Relaxed structures: Ta3W

In Ta3W, every W atom was replaced by V or Mo. Each began in the structure of Ta3W, and the atoms and the lattice relaxed within its symmetry.

Ta3W (P2/m), relaxed in r2SCAN (our DFT code):
{"group": "P2/m", "cell": {"a": 2.842, "b": 4.604, "c": 5.406, "beta": 100.33}, "sites": [["Ta", "1a", 0, 0, 0], ["Ta", "2n", 0.2643, 0.5, 0.7462], ["W", "1g", 0.5, 0, 0.5]]}

Ta3W (P2/m), relaxed in PBEsol (our DFT code):
{"group": "P2/m", "cell": {"a": 2.823, "b": 4.579, "c": 5.366, "beta": 100.25}, "sites": [["Ta", "1a", 0, 0, 0], ["Ta", "2n", 0.2616, 0.5, 0.7463], ["W", "1g", 0.5, 0, 0.5]]}

Ta3W (P2/m), relaxed in LDA (SIESTA):
{"group": "P2/m", "cell": {"a": 2.801, "b": 4.541, "c": 5.318, "beta": 100.3}, "sites": [["Ta", "1a", 0, 0, 0], ["Ta", "2n", 0.2603, 0.5, 0.7465], ["W", "1g", 0.5, 0, 0.5]]}

Ta3V (P2/m), relaxed in r2SCAN (our DFT code):
{"group": "P2/m", "cell": {"a": 2.83, "b": 4.545, "c": 5.36, "beta": 100.04}, "sites": [["Ta", "1a", 0, 0, 0], ["Ta", "2n", 0.2646, 0.5, 0.7432], ["V", "1g", 0.5, 0, 0.5]]}

Ta3Mo (P2/m), relaxed in r2SCAN (our DFT code):
{"group": "P2/m", "cell": {"a": 2.874, "b": 4.576, "c": 5.373, "beta": 100.76}, "sites": [["Mo", "1g", 0.5, 0, 0.5], ["Ta", "1a", 0, 0, 0], ["Ta", "2n", 0.2719, 0.5, 0.7453]]}

Ta3Mo (P2/m), relaxed in LDA (SIESTA):
{"group": "P2/m", "cell": {"a": 2.824, "b": 4.509, "c": 5.3, "beta": 100.56}, "sites": [["Mo", "1g", 0.5, 0, 0.5], ["Ta", "1a", 0, 0, 0], ["Ta", "2n", 0.2666, 0.5, 0.746]]}
